Relaxed structures: YSi2

In YSi2, one Y atom in 10 was replaced by Ca, Sc or Lu. All runs used one cell of 30 atoms, in which the atoms and the lattice relaxed.

Ca substituting for Y in YSi2 (I41/amd), 1 in 10, relaxed in r2SCAN (VASP):
{"group": "I-4", "cell": {"a": 8.971, "c": 14.346}, "sites": [["Ca", "2d", 0, 0.5, 0.75], ["Si", "4e", 0, 0, 0.0825], ["Si", "4f", 0, 0.5, 0.1669], ["Si", "8g", 0.0994, 0.1992, 0.6668], ["Si", "8g", 0.0996, 0.7006, 0.4175], ["Si", "8g", 0.1007, 0.1983, 0.8326], ["Si", "8g", 0.1013, 0.7008, 0.5825], ["Y", "2b", 0, 0, 0.5], ["Y", "8g", 0.0989, 0.6993, 0.9988], ["Y", "8g", 0.1004, 0.2015, 0.2497]]}

Ca substituting for Y in YSi2 (I41/amd), 1 in 10, relaxed in PBEsol (VASP):
{"group": "I-4", "cell": {"a": 8.784, "c": 14.587}, "sites": [["Ca", "2a", 0, 0, 0], ["Si", "4e", 0, 0, 0.4181], ["Si", "4f", 0, 0.5, 0.1685], ["Si", "8g", 0.0994, 0.2004, 0.6688], ["Si", "8g", 0.0999, 0.6992, 0.9179], ["Si", "8g", 0.1004, 0.6987, 0.0816], ["Si", "8g", 0.1009, 0.2006, 0.8316], ["Y", "2d", 0, 0.5, 0.75], ["Y", "8g", 0.0993, 0.1997, 0.249], ["Y", "8g", 0.1003, 0.7011, 0.4998]]}

Ca substituting for Y in YSi2 (I41/amd), 1 in 10, relaxed in N12 (VASP):
{"group": "I-4", "cell": {"a": 8.694, "c": 14.157}, "sites": [["Ca", "2d", 0, 0.5, 0.75], ["Si", "4e", 0, 0, 0.0823], ["Si", "4f", 0, 0.5, 0.1675], ["Si", "8g", 0.0997, 0.7005, 0.4179], ["Si", "8g", 0.0998, 0.1996, 0.8323], ["Si", "8g", 0.0999, 0.2002, 0.6675], ["Si", "8g", 0.1003, 0.7001, 0.5822], ["Y", "2b", 0, 0, 0.5], ["Y", "8g", 0.0997, 0.7, 0.9997], ["Y", "8g", 0.1001, 0.2006, 0.25]]}

Sc substituting for Y in YSi2 (I41/amd), 1 in 10, relaxed in r2SCAN (VASP):
{"group": "I-4", "cell": {"a": 8.764, "c": 14.831}, "sites": [["Sc", "2d", 0, 0.5, 0.75], ["Si", "4e", 0, 0, 0.0823], ["Si", "4f", 0, 0.5, 0.1685], ["Si", "8g", 0.0967, 0.2043, 0.8314], ["Si", "8g", 0.0979, 0.6967, 0.5812], ["Si", "8g", 0.0999, 0.2063, 0.6698], ["Si", "8g", 0.1017, 0.7013, 0.4174], ["Y", "2b", 0, 0, 0.5], ["Y", "8g", 0.0987, 0.1989, 0.2512], ["Y", "8g", 0.1007, 0.7005, 0.0021]]}

Sc substituting for Y in YSi2 (I41/amd), 1 in 10, relaxed in PBEsol (VASP):
{"group": "I-4", "cell": {"a": 8.666, "c": 14.827}, "sites": [["Sc", "2d", 0, 0.5, 0.75], ["Si", "4e", 0, 0, 0.0818], ["Si", "4f", 0, 0.5, 0.169], ["Si", "8g", 0.0964, 0.2046, 0.8312], ["Si", "8g", 0.0976, 0.6966, 0.5804], ["Si", "8g", 0.1002, 0.2071, 0.6703], ["Si", "8g", 0.1019, 0.7013, 0.4176], ["Y", "2b", 0, 0, 0.5], ["Y", "8g", 0.0984, 0.1987, 0.2514], ["Y", "8g", 0.1007, 0.7005, 0.0025]]}

Sc substituting for Y in YSi2 (I41/amd), 1 in 10, relaxed in N12 (VASP):
{"group": "I-4", "cell": {"a": 8.617, "c": 14.239}, "sites": [["Sc", "2d", 0, 0.5, 0.75], ["Si", "4e", 0, 0, 0.0827], ["Si", "4f", 0, 0.5, 0.1682], ["Si", "8g", 0.0958, 0.2045, 0.8318], ["Si", "8g", 0.0974, 0.6959, 0.5817], ["Si", "8g", 0.1009, 0.2072, 0.6692], ["Si", "8g", 0.1018, 0.701, 0.417], ["Y", "2b", 0, 0, 0.5], ["Y", "8g", 0.0985, 0.1986, 0.2515], ["Y", "8g", 0.101, 0.7009, 0.0026]]}

Lu substituting for Y in YSi2 (I41/amd), 1 in 10, relaxed in r2SCAN (VASP):
{"group": "I-4", "cell": {"a": 8.789, "c": 14.814}, "sites": [["Lu", "2d", 0, 0.5, 0.75], ["Si", "4e", 0, 0, 0.0819], ["Si", "4f", 0, 0.5, 0.1684], ["Si", "8g", 0.0984, 0.2021, 0.8316], ["Si", "8g", 0.0989, 0.6983, 0.5817], ["Si", "8g", 0.1001, 0.2029, 0.669], ["Si", "8g", 0.1007, 0.7005, 0.4179], ["Y", "2b", 0, 0, 0.5], ["Y", "8g", 0.0993, 0.1995, 0.2505], ["Y", "8g", 0.1005, 0.7003, 0.001]]}

Lu substituting for Y in YSi2 (I41/amd), 1 in 10, relaxed in PBEsol (VASP):
{"group": "I-4", "cell": {"a": 8.69, "c": 14.813}, "sites": [["Lu", "2d", 0, 0.5, 0.75], ["Si", "4e", 0, 0, 0.0814], ["Si", "4f", 0, 0.5, 0.1689], ["Si", "8g", 0.0983, 0.2021, 0.8312], ["Si", "8g", 0.0988, 0.6984, 0.581], ["Si", "8g", 0.1002, 0.2031, 0.6695], ["Si", "8g", 0.1008, 0.7005, 0.4183], ["Y", "2b", 0, 0, 0.5], ["Y", "8g", 0.0992, 0.1994, 0.2505], ["Y", "8g", 0.1004, 0.7003, 0.0011]]}

Lu substituting for Y in YSi2 (I41/amd), 1 in 10, relaxed in N12 (VASP):
{"group": "I-4", "cell": {"a": 8.657, "c": 14.199}, "sites": [["Lu", "2a", 0, 0, 0], ["Si", "4e", 0, 0, 0.4179], ["Si", "4f", 0, 0.5, 0.1677], ["Si", "8g", 0.0987, 0.7015, 0.0821], ["Si", "8g", 0.0991, 0.1987, 0.8321], ["Si", "8g", 0.1003, 0.7022, 0.9183], ["Si", "8g", 0.1005, 0.2003, 0.6675], ["Y", "2d", 0, 0.5, 0.75], ["Y", "8g", 0.0995, 0.6996, 0.5004], ["Y", "8g", 0.1003, 0.2003, 0.2507]]}
